Relaxed structures: Sr2NBr

In Sr2NBr, a fraction x of the Sr atoms was replaced by Ba. Every composition used one cell of 8 atoms with 4 of these sites, and the atoms and the lattice relaxed.

Sr2NBr (R-3m), relaxed in LDA (SIESTA):
{"group": "R-3m", "cell": {"a": 3.835, "c": 21.653}, "sites": [["Br", "3a", 0, 0, 0], ["N", "3b", 0, 0, 0.5], ["Sr", "6c", 0, 0, 0.2278]]}

BaSr3N2Br2 (Pm), relaxed in LDA (SIESTA):
{"group": "Pm", "cell": {"a": 6.738, "b": 3.881, "c": 7.717, "beta": 106.93}, "sites": [["Ba", "1a", 0.23, 0, 0.6896], ["Br", "1a", 0.9912, 0, 0.0051], ["Br", "1b", 0.5142, 0.5, 0.0158], ["N", "1a", 0.5023, 0, 0.4942], ["N", "1b", 0.9935, 0.5, 0.4936], ["Sr", "1a", 0.7717, 0, 0.315], ["Sr", "1b", 0.2717, 0.5, 0.3125], ["Sr", "1b", 0.7253, 0.5, 0.6743]]}

BaSrNBr (P2/m), relaxed in LDA (SIESTA):
{"group": "P2/m", "cell": {"a": 6.838, "b": 3.942, "c": 7.89, "beta": 106.72}, "sites": [["Ba", "2m", 0.2297, 0, 0.6905], ["Br", "1a", 0, 0, 0], ["Br", "1e", 0.5, 0.5, 0], ["N", "1f", 0, 0.5, 0.5], ["N", "1g", 0.5, 0, 0.5], ["Sr", "2n", 0.2742, 0.5, 0.3218]]}

Ba3SrN2Br2 (Pm), relaxed in LDA (SIESTA):
{"group": "Pm", "cell": {"a": 6.918, "b": 3.983, "c": 7.994, "beta": 106.7}, "sites": [["Ba", "1a", 0.2265, 0, 0.6827], ["Ba", "1a", 0.7682, 0, 0.3045], ["Ba", "1b", 0.7277, 0.5, 0.6861], ["Br", "1a", 0.0184, 0, 0.0152], ["Br", "1b", 0.4891, 0.5, 0.0036], ["N", "1a", 0.4951, 0, 0.496], ["N", "1b", 0.0026, 0.5, 0.4929], ["Sr", "1b", 0.2724, 0.5, 0.319]]}

Ba2NBr (C2/m), relaxed in PBEsol (VASP):
{"group": "C2/m", "cell": {"a": 7.062, "b": 4.077, "c": 8.175, "beta": 106.73}, "sites": [["Ba", "4i", 0.2285, 0, 0.6859], ["Br", "2a", 0, 0, 0], ["N", "2d", 0, 0.5, 0.5]]}

Ba2NBr (started in C2/m), relaxed in LDA (SIESTA):
{"group": "R-3m", "cell": {"a": 4.038, "c": 23.34}, "sites": [["Ba", "6c", 0, 0, 0.2292], ["Br", "3a", 0, 0, 0], ["N", "3b", 0, 0, 0.5]]}
